Relaxed structures: NiCu3

The outermost plane of Cu on both faces of a (001) film of NiCu3 was replaced by Fe, Ag or In. The film has 24 atoms in its cell. They relaxed, at the in-plane lattice that an earlier step gave it.

A (001) film of NiCu3, about 13 Å thick ({10-10} on the underlying hexagonal axes), relaxed in PBEsol:
24
Lattice="4.1014 0 0 0 5.0093 0 0 0 24.4527" pbc="T T F"
Cu 2.051 1.241 6.598
Cu 2.051 3.768 6.598
Ni 0 0 7.192
Cu 0 2.505 7.165
Cu 2.051 0 8.684
Ni 2.051 2.505 8.664
Cu 0 1.257 9.339
Cu 0 3.752 9.339
Cu 2.051 1.253 10.813
Cu 2.051 3.756 10.813
Ni 0 0 11.494
Cu 0 2.505 11.505
Cu 2.051 0 12.947
Ni 2.051 2.505 12.959
Cu 0 1.252 13.639
Cu 0 3.758 13.639
Cu 2.051 1.248 15.113
Cu 2.051 3.761 15.113
Ni 0 0 15.788
Cu 0 2.505 15.769
Cu 2.051 0 17.288
Ni 2.051 2.505 17.261
Cu 0 1.263 17.854
Cu 0 3.746 17.854

A (001) film of NiCu3, about 13 Å thick ({10-10} on the underlying hexagonal axes), relaxed in r2SCAN:
24
Lattice="4.1014 0 0 0 5.0093 0 0 0 24.4527" pbc="T T F"
Cu 2.051 1.241 6.561
Cu 2.051 3.768 6.561
Cu 0 2.505 7.138
Ni 0 0 7.167
Ni 2.051 2.505 8.636
Cu 2.051 0 8.658
Cu 0 1.257 9.326
Cu 0 3.752 9.326
Cu 2.051 1.253 10.8
Cu 2.051 3.757 10.8
Ni 0 0 11.494
Cu 0 2.505 11.505
Cu 2.051 0 12.948
Ni 2.051 2.505 12.959
Cu 0 1.252 13.653
Cu 0 3.757 13.653
Cu 2.051 1.247 15.127
Cu 2.051 3.762 15.127
Ni 0 0 15.817
Cu 0 2.505 15.795
Cu 2.051 0 17.315
Ni 2.051 2.505 17.285
Cu 0 1.263 17.892
Cu 0 3.746 17.892

A (001) film of NiCu3, about 13 Å thick ({10-10} on the underlying hexagonal axes), with Fe for the outermost Cu, spin-polarized, relaxed in PBEsol:
24
Lattice="4.1014 0 0 0 5.0093 0 0 0 24.2563" pbc="T T F"
Fe 2.051 1.193 6.489
Fe 2.051 3.817 6.489
Cu 0 2.505 7.035
Ni 0 0 7.066
Ni 2.051 2.505 8.499
Cu 2.051 0 8.619
Cu 0 1.264 9.236
Cu 0 3.745 9.236
Cu 2.051 1.261 10.721
Cu 2.051 3.748 10.721
Ni 0 0 11.381
Cu 0 2.505 11.411
Cu 2.051 0 12.845
Ni 2.051 2.505 12.875
Cu 0 1.243 13.536
Cu 0 3.766 13.536
Cu 2.051 1.24 15.02
Cu 2.051 3.769 15.02
Cu 0 2.505 15.638
Ni 0 0 15.757
Cu 2.051 0 17.221
Ni 2.051 2.505 17.19
Fe 0 1.312 17.767
Fe 0 3.697 17.767

A (001) film of NiCu3, about 13 Å thick ({10-10} on the underlying hexagonal axes), with Fe for the outermost Cu, spin-polarized, relaxed in r2SCAN:
24
Lattice="4.1014 0 0 0 5.0093 0 0 0 24.2563" pbc="T T F"
Fe 2.051 1.198 6.399
Fe 2.051 3.811 6.399
Cu 0 2.505 7.011
Ni 0 0 7.053
Ni 2.051 2.505 8.454
Cu 2.051 0 8.584
Cu 0 1.266 9.227
Cu 0 3.743 9.227
Cu 2.051 1.261 10.702
Cu 2.051 3.748 10.702
Ni 0 0 11.385
Cu 0 2.505 11.415
Cu 2.051 0 12.841
Ni 2.051 2.505 12.871
Cu 0 1.244 13.554
Cu 0 3.766 13.554
Cu 2.051 1.239 15.029
Cu 2.051 3.771 15.029
Cu 0 2.505 15.673
Ni 0 0 15.802
Cu 2.051 0 17.245
Ni 2.051 2.505 17.203
Fe 0 1.307 17.857
Fe 0 3.703 17.857

A (001) film of NiCu3, about 13 Å thick ({10-10} on the underlying hexagonal axes), with Ag for the outermost Cu, relaxed in PBEsol:
24
Lattice="4.1014 0 0 0 5.0093 0 0 0 24.2563" pbc="T T F"
Ag 2.051 1.251 6.104
Ag 2.051 3.759 6.104
Cu 0 2.505 7.132
Ni 0 0 7.155
Cu 2.051 0 8.516
Ni 2.051 2.505 8.524
Cu 0 1.257 9.269
Cu 0 3.753 9.269
Cu 2.051 1.25 10.686
Cu 2.051 3.759 10.686
Ni 0 0 11.417
Cu 0 2.505 11.428
Cu 2.051 0 12.829
Ni 2.051 2.505 12.839
Cu 0 1.254 13.57
Cu 0 3.755 13.57
Cu 2.051 1.248 14.987
Cu 2.051 3.761 14.987
Ni 0 0 15.733
Cu 0 2.505 15.74
Cu 2.051 0 17.124
Ni 2.051 2.505 17.101
Ag 0 1.254 18.152
Ag 0 3.755 18.152

A (001) film of NiCu3, about 13 Å thick ({10-10} on the underlying hexagonal axes), with Ag for the outermost Cu, relaxed in r2SCAN:
24
Lattice="4.1014 0 0 0 5.0093 0 0 0 24.2563" pbc="T T F"
Ag 2.051 1.25 6.029
Ag 2.051 3.759 6.029
Ni 0 0 7.134
Cu 0 2.505 7.107
Cu 2.051 0 8.485
Ni 2.051 2.505 8.493
Cu 0 1.257 9.255
Cu 0 3.752 9.255
Cu 2.051 1.25 10.672
Cu 2.051 3.759 10.672
Ni 0 0 11.418
Cu 0 2.505 11.428
Cu 2.051 0 12.828
Ni 2.051 2.505 12.839
Cu 0 1.255 13.584
Cu 0 3.755 13.584
Cu 2.051 1.248 15.001
Cu 2.051 3.762 15.001
Ni 0 0 15.763
Cu 0 2.505 15.771
Cu 2.051 0 17.149
Ni 2.051 2.505 17.123
Ag 0 1.254 18.227
Ag 0 3.755 18.227

A (001) film of NiCu3, about 13 Å thick ({10-10} on the underlying hexagonal axes), with In for the outermost Cu, relaxed in PBEsol:
24
Lattice="4.1014 0 0 0 5.0093 0 0 0 24.2563" pbc="T T F"
In 2.051 1.249 5.95
In 2.051 3.76 5.95
Ni 0 0 7.125
Cu 0 2.505 7.136
Cu 2.051 0 8.536
Ni 2.051 2.505 8.524
Cu 0 1.255 9.255
Cu 0 3.754 9.255
Cu 2.051 1.252 10.702
Cu 2.051 3.757 10.702
Ni 0 0 11.401
Cu 0 2.505 11.414
Cu 2.051 0 12.843
Ni 2.051 2.505 12.855
Cu 0 1.252 13.555
Cu 0 3.757 13.555
Cu 2.051 1.249 15.001
Cu 2.051 3.76 15.001
Ni 0 0 15.732
Cu 0 2.505 15.72
Cu 2.051 0 17.12
Ni 2.051 2.505 17.131
In 0 1.255 18.306
In 0 3.754 18.306

A (001) film of NiCu3, about 13 Å thick ({10-10} on the underlying hexagonal axes), with In for the outermost Cu, relaxed in r2SCAN:
24
Lattice="4.1014 0 0 0 5.0093 0 0 0 24.2563" pbc="T T F"
In 2.051 1.249 5.889
In 2.051 3.76 5.889
Ni 0 0 7.102
Cu 0 2.505 7.112
Cu 2.051 0 8.506
Ni 2.051 2.505 8.488
Cu 0 1.256 9.243
Cu 0 3.753 9.243
Cu 2.051 1.252 10.686
Cu 2.051 3.757 10.686
Ni 0 0 11.402
Cu 0 2.505 11.414
Cu 2.051 0 12.842
Ni 2.051 2.505 12.854
Cu 0 1.253 13.57
Cu 0 3.757 13.57
Cu 2.051 1.249 15.014
Cu 2.051 3.761 15.014
Cu 0 2.505 15.75
Ni 0 0 15.768
Cu 2.051 0 17.145
Ni 2.051 2.505 17.154
In 0 1.255 18.368
In 0 3.754 18.368
